Crystal record: Fe8Co2Pd4CuNi (I4/mmm)

This crystal was derived from Fe4CoPd2Ni (P4/mmm; itself made from CoFe by substitution) by replacing 50% of the Ni by Cu in an ordered pattern.

We optimised the atoms and lattice with plane-wave PBEsol in VASP, keeping the symmetry. We then ran r2SCAN (VASP) on the result. For comparison we relaxed it with the machine-learned potential MACE-MPA-0.

Computing times, on virtual CPUs of a shared Intel Xeon server
Method | k-points | One run
PBEsol (VASP) | 6×6×6 | not given
r2SCAN (VASP) | 6×6×6 | not given
MACE-MPA-0 | n/a | under 1 s on 1 CPU
PBEsol+DMFT (w2dynamics) | 6×6×6 | 12 min on 16 CPUs
One run is the wall time to compute the 16-atom cell from scratch, at fixed geometry with those k-points, plus any analysis of its bands, orbitals and charges, which differs between methods. DMFT's k-points and times are for primitive cells, which can have fewer atoms, and one run covers its bands and all the iterations of its loop.

The density of states is a broadened average over interpolated bands, and can be 20% or more from the value at the Fermi level itself. The spins were started parallel, and another order may lie lower.

Property | PBEsol | MACE-MPA-0 | r2SCAN
Formation energy (eV/atom) | 0.038 | 0.021 | n/a
Spin moment per atom (μB) | 1.66 | n/a | 1.79
Volume per atom (Å³) | 12.09 | 12.83 | n/a
Bulk modulus (GPa) | n/a | 158 | n/a
Density of states within 0.4 eV of E_F (states/eV per atom) | 0.93 | n/a | 0.72

It has no band gap in PBEsol. Dynamical mean-field theory (PBEsol+DMFT in w2dynamics; U = 7.3 eV and J = 0.88 eV on Co d; U = 6.6 eV and J = 0.82 eV on Fe d; U = 8.5 eV and J = 0.93 eV on Ni d; U = 5.1 eV and J = 0.7 eV on Pd d) describes the paramagnet at 600 K. Such results depend on U and J. The paramagnet is a bad metal, in which d electrons of Fe scatter too strongly to form quasiparticles, so it has no mass enhancement. It has unscreened d moments of up to 2.4 μB.

At 0 K, MACE-MPA-0 finds no imaginary vibration at the zone centre. In PBEsol it is unstable against its elements.

The crystal is tetragonal (I4/mmm). Its primitive cell in fractional coordinates:
a, b, c = 6.31, 6.31, 6.31 Å; α, β, γ = 70.37°, 109.15°, 70.37°
Fe 0.7572 0.7449 0.5021
Fe 0.253 0.7449 0.9979
Fe 0.9979 0.2551 0.7428
Fe 0.5021 0.2551 0.247
Fe 0.9979 0.7449 0.253
Fe 0.5021 0.7449 0.7572
Fe 0.247 0.2551 0.5021
Fe 0.7428 0.2551 0.9979
Co 0.25 0.5 0.75
Co 0.75 0.5 0.25
Cu 0.25 0 0.25
Ni 0.75 0 0.75
Pd 0.4992 0 0.0008
Pd 0.0008 0 0.4992
Pd 0.0008 0.4985 0.0008
Pd 0.4992 0.5015 0.4992